Relaxed structures: In2SeS

Sheets with different numbers of (0001) layers were taken from layered In2SeS, stacked as in the bulk. Each sheet stands free in vacuum, and its atoms and in-plane lattice relaxed.

A sheet of In2SeS (P63mc), 3 layers, relaxed in PBE+D3(BJ) (VASP):
12
Lattice="3.9524 0 0 -1.9762 3.4228 0 0 0 34.7582" pbc="T T F"
Se 1.976 1.141 6.484
In 0 2.282 7.821
In 0 2.282 10.617
S 1.976 1.141 11.76
Se 0 2.282 14.742
In 1.976 1.141 16.074
In 1.976 1.141 18.87
S 0 2.282 20.012
Se 1.976 1.141 22.994
In 0 2.282 24.325
In 0 2.282 27.122
S 1.976 1.141 28.271
